Relaxed structures: Y3MnAl3Ge2

One point defect at a time was put into Y3MnAl3Ge2: Al vacancy; Y-on-Al antisite; Y vacancy. The perfect cell has 27 atoms. Its lattice was held, and the atoms relaxed.

A neutral Al vacancy in Y3MnAl3Ge2 (P-62m), 27-atom cell, spin-polarized, not the ground state, relaxed in r2SCAN:
26
Lattice="-3.4763 6.0212 4.2398 -3.4763 -6.0212 4.2398 6.9527 0 4.2398" pbc="T T T"
Al 0.829 -1.434 2.135
Al -1.627 0 2.093
Al 0.829 1.434 2.135
Y -1.464 -2.507 4.241
Mn -0.021 0 4.227
Y 2.922 0 4.183
Y -1.464 2.507 4.241
Ge 3.465 -2.018 6.344
Al 0.807 -1.407 6.335
Al 0.807 1.407 6.335
Ge 3.465 2.018 6.344
Ge -0.015 -3.969 6.372
Ge -3.509 -1.991 6.369
Al -1.65 0 6.371
Ge -3.509 1.991 6.369
Ge -0.015 3.969 6.372
Mn 0.059 0 8.44
Y 2.021 -3.505 8.475
Y -1.459 -2.48 8.491
Mn -6.885 0 8.519
Y 2.901 0 8.464
Y -1.459 2.48 8.491
Y 2.021 3.505 8.475
Y -4.003 0 8.556
Al 0.802 -1.366 10.607
Al 0.802 1.366 10.607

A neutral Al vacancy in Y3MnAl3Ge2 (P-62m), 27-atom cell, spin-polarized, not the ground state, relaxed in PBEsol:
26
Lattice="-3.4451 5.9671 4.171 -3.4451 -5.9671 4.171 6.8902 0 4.171" pbc="T T T"
Mn 0.08 0 0.066
Al 0.82 -1.417 2.111
Al -1.597 0 2.074
Al 0.82 1.417 2.111
Y 2.869 0 4.129
Y -1.439 -2.465 4.177
Mn -0.017 0 4.159
Y -1.439 2.465 4.177
Ge 3.438 -2.003 6.242
Al 0.793 -1.396 6.227
Al 0.793 1.396 6.227
Ge 3.438 2.003 6.242
Ge -0.01 -3.946 6.268
Ge -3.48 -1.976 6.262
Al -1.622 0 6.252
Ge -3.48 1.976 6.262
Ge -0.01 3.946 6.268
Y 2.016 -3.51 8.329
Y -1.43 -2.426 8.349
Mn 0.057 0 8.29
Y 2.842 0 8.322
Y -1.43 2.426 8.349
Y 2.016 3.51 8.329
Y -4.009 0 8.407
Al 0.784 -1.347 10.434
Al 0.784 1.347 10.434

A neutral Y-on-Al antisite in Y3MnAl3Ge2 (P-62m), 27-atom cell, spin-polarized, not the ground state, relaxed in r2SCAN:
27
Lattice="-3.4763 6.0212 4.2398 -3.4763 -6.0212 4.2398 6.9527 0 4.2398" pbc="T T T"
Al -1.627 0 2.011
Al 0.786 -1.419 2.142
Al 0.786 1.419 2.142
Y -1.461 -2.457 4.238
Mn -0.065 0 4.24
Y -1.461 2.457 4.238
Y 2.809 0 4.259
Ge 3.482 -2.014 6.334
Al 0.803 -1.399 6.34
Al 0.803 1.399 6.34
Ge 3.482 2.014 6.334
Ge -0.074 -3.946 6.355
Ge -3.493 -1.986 6.381
Ge -3.493 1.986 6.381
Ge -0.074 3.946 6.355
Al -1.631 0 6.466
Mn 0.142 0 8.427
Y 2.917 0 8.443
Y 2.068 -3.47 8.51
Y -1.443 -2.518 8.452
Mn -6.829 0 8.538
Y -4.135 0 8.488
Y -1.443 2.518 8.452
Y 2.068 3.47 8.51
Al 0.88 -1.435 10.602
Y -1.632 0 10.611
Al 0.88 1.435 10.602

A neutral Y-on-Al antisite in Y3MnAl3Ge2 (P-62m), 27-atom cell, spin-polarized, not the ground state, relaxed in PBEsol (doubtful):
27
Lattice="-3.4451 5.9671 4.171 -3.4451 -5.9671 4.171 6.8902 0 4.171" pbc="T T T"
Al -1.59 0 1.988
Al 0.751 -1.384 2.091
Al 0.751 1.384 2.091
Y -1.446 -2.422 4.173
Mn -0.056 0 4.195
Y 2.765 0 4.179
Y -1.446 2.422 4.173
Ge -0.067 -3.932 6.248
Ge 3.45 -1.988 6.236
Al 0.781 -1.386 6.249
Al 0.781 1.386 6.249
Ge 3.45 1.988 6.236
Ge -0.067 3.932 6.248
Ge -3.452 -1.969 6.283
Ge -3.452 1.969 6.283
Al -1.601 0 6.36
Y -1.422 -2.484 8.312
Mn 0.14 0 8.297
Y 2.858 0 8.316
Y -1.422 2.484 8.312
Y 2.042 -3.452 8.372
Mn -6.787 0 8.357
Y -4.123 0 8.366
Y 2.042 3.452 8.372
Al 0.889 -1.409 10.424
Y -1.549 0 10.434
Al 0.889 1.409 10.424

A neutral Y vacancy in Y3MnAl3Ge2 (P-62m), 27-atom cell, spin-polarized, not the ground state, relaxed in r2SCAN:
26
Lattice="-3.4763 6.0212 4.2398 -3.4763 -6.0212 4.2398 6.9527 0 4.2398" pbc="T T T"
Al 0.819 -1.428 2.118
Al -1.598 0 2.117
Al 0.819 1.428 2.118
Mn -0.014 0 4.232
Y -1.452 -2.577 4.253
Y 2.892 0 4.259
Y -1.452 2.577 4.253
Ge -0.01 -4.031 6.348
Ge 3.476 -2.012 6.344
Ge 3.476 2.012 6.344
Ge -0.01 4.031 6.348
Ge -3.49 -1.983 6.386
Al 0.799 -1.41 6.366
Al -1.668 0 6.418
Al 0.799 1.41 6.366
Ge -3.49 1.983 6.386
Y 2.036 -3.518 8.471
Y -1.47 -2.465 8.474
Mn -6.896 0 8.477
Mn 0.058 0 8.493
Y 2.932 0 8.451
Y -1.47 2.465 8.474
Y 2.036 3.518 8.471
Al -1.648 0 10.542
Al 0.836 -1.407 10.603
Al 0.836 1.407 10.603

A neutral Y vacancy in Y3MnAl3Ge2 (P-62m), 27-atom cell, spin-polarized, not the ground state, relaxed in PBEsol:
26
Lattice="-3.4451 5.9671 4.171 -3.4451 -5.9671 4.171 6.8902 0 4.171" pbc="T T T"
Al 0.808 -1.412 2.091
Al -1.592 0 2.09
Al 0.808 1.412 2.091
Y -1.431 -2.519 4.186
Mn -0.013 0 4.151
Y 2.846 0 4.178
Y -1.431 2.519 4.186
Ge -0.013 -4.004 6.231
Ge 3.444 -1.995 6.242
Ge 3.444 1.995 6.242
Ge -0.013 4.004 6.231
Ge -3.458 -1.959 6.294
Al 0.788 -1.391 6.252
Al -1.63 0 6.314
Al 0.788 1.391 6.252
Ge -3.458 1.959 6.294
Y 2.02 -3.491 8.33
Y -1.438 -2.43 8.337
Mn -6.876 0 8.345
Y 2.881 0 8.325
Y -1.438 2.43 8.337
Y 2.02 3.491 8.33
Mn 0.081 0 8.362
Al 0.827 -1.39 10.437
Al -1.619 0 10.362
Al 0.827 1.39 10.437
